Relaxed structures: ZnV2O6

Biaxial strain was applied to ZnV2O6 in the (100) plane. Positive strain is tensile. The atoms and the rest of the lattice relaxed, so that the only stress is the imposed one.

ZnV2O6 (C2), -0.75% biaxial strain in the (100) plane, relaxed in PBEsol (doubtful):
{"group": "C2", "cell": {"a": 9.779, "b": 3.579, "c": 6.686, "beta": 97.86}, "sites": [["O", "4c", 0.0769, 0.0074, 0.7665], ["O", "4c", 0.146, 0.5055, 0.1226], ["O", "4c", 0.2379, 0.5061, 0.6026], ["V", "4c", 0.2293, 0.0052, 0.6838], ["Zn", "2a", 0, 0.1595, 0]]}

ZnV2O6 (C2), +0.75% biaxial strain in the (100) plane, relaxed in PBEsol (doubtful):
{"group": "C2", "cell": {"a": 9.915, "b": 3.633, "c": 6.786, "beta": 94.17}, "sites": [["O", "4c", 0.0881, 0.0047, 0.7823], ["O", "4c", 0.1413, 0.497, 0.1391], ["O", "4c", 0.2445, 0.5004, 0.6045], ["V", "4c", 0.2358, 0.9996, 0.6831], ["Zn", "2a", 0, 0.2044, 0]]}

ZnV2O6 (C2), +1.5% biaxial strain in the (100) plane, relaxed in PBEsol (doubtful):
{"group": "C2", "cell": {"a": 9.938, "b": 3.66, "c": 6.838, "beta": 93.12}, "sites": [["O", "4c", 0.0937, 0.0044, 0.7896], ["O", "4c", 0.1366, 0.4946, 0.1482], ["O", "4c", 0.2458, 0.4991, 0.6044], ["V", "4c", 0.2388, 0.9985, 0.6819], ["Zn", "2a", 0, 0.2147, 0]]}

ZnV2O6 (C2), +1.5% biaxial strain in the (100) plane, other dimensions held, relaxed in PBEsol (doubtful):
{"group": "C2", "cell": {"a": 9.894, "b": 3.66, "c": 6.836, "beta": 95.43}, "sites": [["O", "4c", 0.0912, 0.0079, 0.784], ["O", "4c", 0.1367, 0.4979, 0.1436], ["O", "4c", 0.2422, 0.5029, 0.6033], ["V", "4c", 0.2364, 0.0022, 0.6812], ["Zn", "2a", 0, 0.1861, 0]]}
